Relaxed structures: LaF3

A uniaxial stress strained LaF3 along [100]. Positive strain is tensile. The atoms and the rest of the lattice relaxed, so that the only stress is the imposed one.

LaF3 (Pnma), -1% uniaxial strain along [100], relaxed in PBE:
{"group": "Pnma", "cell": {"a": 6.928, "b": 7.389, "c": 4.592}, "sites": [["F", "4c", 0.0177, 0.25, 0.9267], ["F", "8d", 0.1638, 0.0665, 0.3929], ["La", "4c", 0.1346, 0.75, 0.5596]]}

LaF3 (Pnma), -0.5% uniaxial strain along [100], relaxed in PBE:
{"group": "Pnma", "cell": {"a": 6.963, "b": 7.38, "c": 4.577}, "sites": [["F", "4c", 0.0175, 0.25, 0.9275], ["F", "8d", 0.1635, 0.0667, 0.3944], ["La", "4c", 0.1346, 0.75, 0.5605]]}

LaF3 (Pnma), +0.5% uniaxial strain along [100], relaxed in PBE:
{"group": "Pnma", "cell": {"a": 7.033, "b": 7.361, "c": 4.549}, "sites": [["F", "4c", 0.0171, 0.25, 0.9289], ["F", "8d", 0.163, 0.0668, 0.3969], ["La", "4c", 0.1347, 0.75, 0.5622]]}

LaF3 (Pnma), +1% uniaxial strain along [100], relaxed in PBE:
{"group": "Pnma", "cell": {"a": 7.068, "b": 7.352, "c": 4.536}, "sites": [["F", "4c", 0.0167, 0.25, 0.9295], ["F", "8d", 0.1627, 0.0669, 0.398], ["La", "4c", 0.1347, 0.75, 0.5631]]}

LaF3 (Pnma), +1% uniaxial strain along [100], other dimensions held, relaxed in PBE:
{"group": "Pnma", "cell": {"a": 7.068, "b": 7.371, "c": 4.562}, "sites": [["F", "4c", 0.0172, 0.25, 0.9281], ["F", "8d", 0.1624, 0.0666, 0.3955], ["La", "4c", 0.1344, 0.75, 0.5634]]}
